Relaxed structures: PtPd6Cu

In PtPd6Cu, every Cu atom was replaced by Ag or Au. Each began in the structure of PtPd6Cu, and the atoms and the lattice relaxed within its symmetry.

PtPd6Cu (Fm-3m), relaxed in optB86b-vdW (VASP):
{"group": "Fm-3m", "cell": {"a": 7.757}, "sites": [["Cu", "4b", 0, 0, 0.5], ["Pd", "24d", 0, 0.25, 0.25], ["Pt", "4a", 0, 0, 0]]}

PtPd6Cu (Fm-3m), relaxed in GAM (VASP):
{"group": "Fm-3m", "cell": {"a": 7.934}, "sites": [["Cu", "4b", 0, 0, 0.5], ["Pd", "24d", 0, 0.25, 0.25], ["Pt", "4a", 0, 0, 0]]}

PtPd6Cu (Fm-3m), relaxed in r2SCAN+SOC (our DFT code):
{"group": "Fm-3m", "cell": {"a": 7.757}, "sites": [["Cu", "4b", 0, 0, 0.5], ["Pd", "24d", 0, 0.25, 0.25], ["Pt", "4a", 0, 0, 0]]}

PtPd6Cu (Fm-3m), relaxed in HSE06 (our DFT code):
{"group": "Fm-3m", "cell": {"a": 7.76}, "sites": [["Cu", "4b", 0, 0, 0.5], ["Pd", "24d", 0, 0.25, 0.25], ["Pt", "4a", 0, 0, 0]]}

PtPd6Cu (Fm-3m), relaxed in WC (SIESTA):
{"group": "Fm-3m", "cell": {"a": 7.723}, "sites": [["Cu", "4b", 0, 0, 0.5], ["Pd", "24d", 0, 0.25, 0.25], ["Pt", "4a", 0, 0, 0]]}

PtPd6Ag (Fm-3m), relaxed in GAM (VASP):
{"group": "Fm-3m", "cell": {"a": 8.047}, "sites": [["Ag", "4b", 0, 0, 0.5], ["Pd", "24d", 0, 0.25, 0.25], ["Pt", "4a", 0, 0, 0]]}

PtPd6Ag (Fm-3m), relaxed in r2SCAN+SOC (our DFT code):
{"group": "Fm-3m", "cell": {"a": 7.861}, "sites": [["Ag", "4b", 0, 0, 0.5], ["Pd", "24d", 0, 0.25, 0.25], ["Pt", "4a", 0, 0, 0]]}

PtPd6Ag (Fm-3m), relaxed in WC (SIESTA):
{"group": "Fm-3m", "cell": {"a": 7.818}, "sites": [["Ag", "4b", 0, 0, 0.5], ["Pd", "24d", 0, 0.25, 0.25], ["Pt", "4a", 0, 0, 0]]}

PtPd6Au (Fm-3m), relaxed in PBEsol (our DFT code):
{"group": "Fm-3m", "cell": {"a": 7.807}, "sites": [["Au", "4b", 0, 0, 0.5], ["Pd", "24d", 0, 0.25, 0.25], ["Pt", "4a", 0, 0, 0]]}

PtPd6Au (Fm-3m), relaxed in optB86b-vdW (VASP):
{"group": "Fm-3m", "cell": {"a": 7.868}, "sites": [["Au", "4b", 0, 0, 0.5], ["Pd", "24d", 0, 0.25, 0.25], ["Pt", "4a", 0, 0, 0]]}

PtPd6Au (Fm-3m), relaxed in GAM (VASP):
{"group": "Fm-3m", "cell": {"a": 8.05}, "sites": [["Au", "4b", 0, 0, 0.5], ["Pd", "24d", 0, 0.25, 0.25], ["Pt", "4a", 0, 0, 0]]}

PtPd6Au (Fm-3m), relaxed in r2SCAN+SOC (our DFT code):
{"group": "Fm-3m", "cell": {"a": 7.87}, "sites": [["Au", "4b", 0, 0, 0.5], ["Pd", "24d", 0, 0.25, 0.25], ["Pt", "4a", 0, 0, 0]]}

PtPd6Au (Fm-3m), relaxed in HSE06 (our DFT code):
{"group": "Fm-3m", "cell": {"a": 7.868}, "sites": [["Au", "4b", 0, 0, 0.5], ["Pd", "24d", 0, 0.25, 0.25], ["Pt", "4a", 0, 0, 0]]}

PtPd6Au (Fm-3m), relaxed in WC (SIESTA):
{"group": "Fm-3m", "cell": {"a": 7.835}, "sites": [["Au", "4b", 0, 0, 0.5], ["Pd", "24d", 0, 0.25, 0.25], ["Pt", "4a", 0, 0, 0]]}

PtPd6Ag (Fm-3m), held on the lattice of PtPd6Cu, relaxed in r2SCAN (our DFT code):
{"group": "Fm-3m", "cell": {"a": 7.756}, "sites": [["Ag", "4b", 0, 0, 0.5], ["Pd", "24d", 0, 0.25, 0.25], ["Pt", "4a", 0, 0, 0]]}

PtPd6Ag (Fm-3m), held on the lattice of PtPd6Cu, relaxed in PBEsol (our DFT code):
{"group": "Fm-3m", "cell": {"a": 7.698}, "sites": [["Ag", "4b", 0, 0, 0.5], ["Pd", "24d", 0, 0.25, 0.25], ["Pt", "4a", 0, 0, 0]]}

PtPd6Ag (Fm-3m), held on the lattice of PtPd6Cu, relaxed in GAM (VASP):
{"group": "Fm-3m", "cell": {"a": 7.934}, "sites": [["Ag", "4b", 0, 0, 0.5], ["Pd", "24d", 0, 0.25, 0.25], ["Pt", "4a", 0, 0, 0]]}

PtPd6Ag (Fm-3m), held on the lattice of PtPd6Cu, relaxed in r2SCAN+SOC (our DFT code):
{"group": "Fm-3m", "cell": {"a": 7.757}, "sites": [["Ag", "4b", 0, 0, 0.5], ["Pd", "24d", 0, 0.25, 0.25], ["Pt", "4a", 0, 0, 0]]}

PtPd6Ag (Fm-3m), held on the lattice of PtPd6Cu, relaxed in HSE06 (our DFT code):
{"group": "Fm-3m", "cell": {"a": 7.76}, "sites": [["Ag", "4b", 0, 0, 0.5], ["Pd", "24d", 0, 0.25, 0.25], ["Pt", "4a", 0, 0, 0]]}

PtPd6Ag (Fm-3m), held on the lattice of PtPd6Cu, relaxed in WC (SIESTA):
{"group": "Fm-3m", "cell": {"a": 7.723}, "sites": [["Ag", "4b", 0, 0, 0.5], ["Pd", "24d", 0, 0.25, 0.25], ["Pt", "4a", 0, 0, 0]]}
